Ir8Li3MgGe4 (I4/mmm)

Ir8Li3MgGe4 was built from Co2ZnGe (P4/mmm) by replacing 75% of the Zn by Li in an ordered pattern, then replacing Co by Ir, then replacing Zn by Mg.

How was it computed?
The geometry is from r2SCAN (our DFT code, 500 eV cutoff) under symmetry constraints. Values from the hybrid HSE06 (our DFT code), PBEsol (our DFT code) and the machine-learned potential PET-OMAD-S follow a separate relaxation.

Computing times, on virtual CPUs of a shared AMD EPYC server
Method | k-points | One run
r2SCAN (our DFT code) | 6×6×6 | 83 s on 1 CPU
r2SCAN (VASP) | 6×6×6 | not given
PBEsol (our DFT code) | 6×6×6 | 48 s on 1 CPU
mBEEF (VASP) | 6×6×6 | not given
r2SCAN+SOC (our DFT code) | 6×6×6 | 99 s on 2 CPUs
HSE06 (our DFT code) | 6×6×6 | 71 s on 12 CPUs
PET-OMAD-S | n/a | under 1 s on 1 CPU
One run is the wall time to compute the 16-atom cell from scratch, at fixed geometry with those k-points, plus any analysis of its bands, orbitals and charges, which differs between methods.

HSE06 tends to make a metal's bands too wide and its moments too large, so a GGA is often nearer to measurement. The density of states is a broadened average over interpolated bands, and can be 20% or more from the value at the Fermi level itself.

Where are the atoms?
data_Ir8Li3MgGe4
_symmetry_space_group_name_H-M 'I4/mmm'
_symmetry_Int_Tables_number 139
_cell_length_a 6.017
_cell_length_b 6.017
_cell_length_c 11.764
_cell_angle_alpha 90
_cell_angle_beta 90
_cell_angle_gamma 90
loop_
_atom_site_label
_atom_site_fract_x
_atom_site_fract_y
_atom_site_fract_z
Ir1 0.2536 0.2536 0.1281
Li1 0 0 0.5
Li2 0 0.5 0
Mg1 0 0 0
Ge1 0 0 0.2471
Ge2 0 0.5 0.25

What does the calculation predict?
Property | r2SCAN | HSE06 | PBEsol | PET-OMAD-S
Formation energy (eV/atom) | −0.264 | −0.383 | −0.245 | −0.242
Volume per atom (Å³) | 13.31 | 13.17 | 13.19 | 13.20
Bulk modulus (GPa) | n/a | n/a | 193 | 184
Density of states within 0.4 eV of E_F (states/eV per atom) | 0.21 | 0.17 | 0.24 | n/a
Shear modulus (GPa) | n/a | n/a | 93 | 88
Debye temperature from elasticity (K) | n/a | n/a | 353 | 343

It has no band gap in r2SCAN, and the states at the Fermi level are mainly Ir d. It has none in HSE06 either.

What is known of its stability?
At 0 K, PBEsol finds no imaginary vibration at the zone centre.